Relaxed structures: Sn2Si3C2Ge3

In Sn2Si3C2Ge3, one Sn atom in 6 (site 1 of 2) was replaced by Ga or In. All runs used one cell of 30 atoms, in which the atoms and the lattice relaxed.

Sn2Si3C2Ge3 (P1), relaxed in r2SCAN:
30
Lattice="-1.4685 3.7288 5.1457 1.4686 7.4576 -5.1457 -8.2985 -1.8646 -5.1047" pbc="T T T"
Ge -5.593 5.593 -8.366
Si -5.61 3.729 -6.919
Si -5.61 7.457 -6.919
Sn -2.144 7.457 -5.975
C -4.33 3.729 -5.543
C -4.33 7.457 -5.543
Si 1.101 7.458 -5.03
Sn -4.738 1.864 -4.368
Sn -4.738 5.593 -4.368
C -0.653 7.458 -4.275
Si -0.834 5.593 -3.305
Ge -7.062 1.864 -3.22
Ge -7.062 5.593 -3.22
Ge -3.021 1.864 -2.458
Ge -3.021 5.593 -2.458
Ge -3.021 9.321 -2.458
Si -7.079 3.729 -1.773
Ge 0.338 1.865 -1.195
Ge 0.339 5.593 -1.195
Ge 0.339 9.322 -1.195
Sn -3.613 3.729 -0.829
Sn -3.612 7.457 -0.829
C -5.799 3.729 -0.397
Si -0.368 3.729 0.116
Si -0.368 7.458 0.116
Sn -6.206 1.864 0.777
C -2.122 3.729 0.87
C -2.121 7.458 0.871
Si -2.302 1.865 1.841
Si -2.302 5.593 1.841

Ga substituting for Sn (site 1 of 2) in Sn2Si3C2Ge3 (P1), 1 in 6, relaxed in r2SCAN:
30
Lattice="-1.4769 3.6368 5.1828 1.4762 7.2769 -5.1853 -8.2715 -1.8174 -5.121" pbc="T T T"
Ge -5.578 5.45 -8.418
Si -5.561 3.616 -6.953
Si -5.586 7.256 -6.925
Ge -7.905 0.008 -6.335
Ge -7.908 3.642 -6.336
Sn -2.178 7.262 -5.953
C -4.327 3.706 -5.54
C -4.337 7.209 -5.534
Si 1.108 7.277 -5.065
Ga -4.719 5.45 -4.479
Sn -4.746 1.859 -4.383
C -0.643 7.278 -4.297
Si -0.848 5.45 -3.291
Ge -6.872 5.468 -3.308
Ge -7.049 1.812 -3.212
Ge -3.118 5.48 -2.627
Ge -3.012 1.816 -2.476
Ge -3.012 9.088 -2.491
Si -7.041 3.679 -1.787
Ge 0.342 9.082 -1.21
Sn -3.616 3.694 -0.81
Sn -3.635 7.246 -0.783
C -5.79 3.644 -0.381
Si -0.358 3.643 0.129
Si -0.335 7.267 0.165
Sn -6.223 1.792 0.79
C -2.115 3.646 0.884
C -2.107 7.263 0.896
Si -2.293 1.82 1.865
Si -2.289 5.459 1.874

Ga substituting for Sn (site 1 of 2) in Sn2Si3C2Ge3 (P1), 1 in 6, relaxed in PBE:
30
Lattice="-1.4939 3.6566 5.2403 1.4918 7.3156 -5.2427 -8.3396 -1.8261 -5.1709" pbc="T T T"
Ge -5.635 5.477 -8.503
Si -5.604 3.631 -7.017
Si -5.63 7.296 -6.99
Ge -7.971 0.009 -6.397
Ge -7.973 3.663 -6.398
Sn -2.195 7.303 -6.004
C -4.363 3.723 -5.6
C -4.374 7.248 -5.595
Si 1.109 7.315 -5.121
Ga -4.762 5.479 -4.54
Sn -4.793 1.868 -4.429
C -0.643 7.314 -4.339
Ge -6.932 5.497 -3.341
Si -0.836 5.479 -3.338
Ge -7.124 1.825 -3.239
Ge -3.134 5.515 -2.667
Ge -3.024 1.832 -2.507
Ge -3.024 9.135 -2.523
Si -7.101 3.703 -1.792
Ge 0.343 9.127 -1.222
Sn -3.652 3.723 -0.8
Sn -3.667 7.283 -0.772
C -5.845 3.664 -0.381
Si -0.375 3.662 0.132
Si -0.348 7.305 0.173
Sn -6.286 1.803 0.8
C -2.133 3.665 0.9
C -2.122 7.302 0.914
Si -2.296 1.829 1.872
Si -2.294 5.488 1.884

In substituting for Sn (site 1 of 2) in Sn2Si3C2Ge3 (P1), 1 in 6, relaxed in r2SCAN:
30
Lattice="-1.4877 3.6659 5.2073 1.4865 7.3321 -5.2078 -8.3047 -1.8319 -5.1374" pbc="T T T"
Ge -5.582 5.493 -8.435
Si -5.594 3.633 -6.98
Si -5.594 7.347 -6.975
Ge -7.954 -0.004 -6.343
Ge -7.938 3.676 -6.35
Ge -7.948 7.326 -6.34
Sn -2.157 7.343 -5.991
C -4.312 3.612 -5.628
C -4.316 7.386 -5.623
Si 1.119 7.33 -5.069
In -4.772 5.493 -4.455
Sn -4.76 1.842 -4.412
C -0.638 7.334 -4.307
Ge -7.083 1.841 -3.251
Ge -7.05 5.497 -3.268
Si -0.813 5.488 -3.306
Ge -3.018 1.842 -2.501
Ge -3.034 5.506 -2.546
Ge -3.025 9.161 -2.489
Si -7.099 3.683 -1.775
Sn -3.635 3.698 -0.797
Sn -3.64 7.298 -0.789
C -5.821 3.669 -0.387
Si -0.372 3.674 0.119
Si -0.368 7.323 0.145
Sn -6.243 1.832 0.796
C -2.124 3.664 0.896
C -2.127 7.33 0.895
Si -2.303 1.834 1.892
Si -2.301 5.506 1.883

In substituting for Sn (site 1 of 2) in Sn2Si3C2Ge3 (P1), 1 in 6, relaxed in PBE:
30
Lattice="-1.5035 3.6911 5.2591 1.5007 7.383 -5.2604 -8.3722 -1.8431 -5.1836" pbc="T T T"
Ge -5.638 5.529 -8.513
Si -5.637 3.655 -7.039
Si -5.638 7.399 -7.037
Ge -8.02 -0.004 -6.399
Ge -8.004 3.702 -6.407
Ge -8.013 7.376 -6.397
Sn -2.172 7.399 -6.04
C -4.349 3.638 -5.681
C -4.352 7.437 -5.679
Si 1.119 7.379 -5.12
Sn -4.807 1.855 -4.453
In -4.817 5.532 -4.507
C -0.64 7.382 -4.345
Si -0.8 5.527 -3.354
Ge -7.159 1.856 -3.275
Ge -7.114 5.534 -3.298
Ge -3.049 5.55 -2.585
Ge -3.026 1.863 -2.529
Ge -3.036 9.225 -2.519
Si -7.158 3.712 -1.78
Sn -3.669 3.734 -0.789
Sn -3.672 7.347 -0.782
C -5.874 3.696 -0.387
Si -0.391 3.699 0.119
Si -0.384 7.372 0.147
Sn -6.302 1.846 0.803
C -2.143 3.688 0.911
C -2.144 7.38 0.91
Si -2.305 1.845 1.897
Si -2.302 5.544 1.888
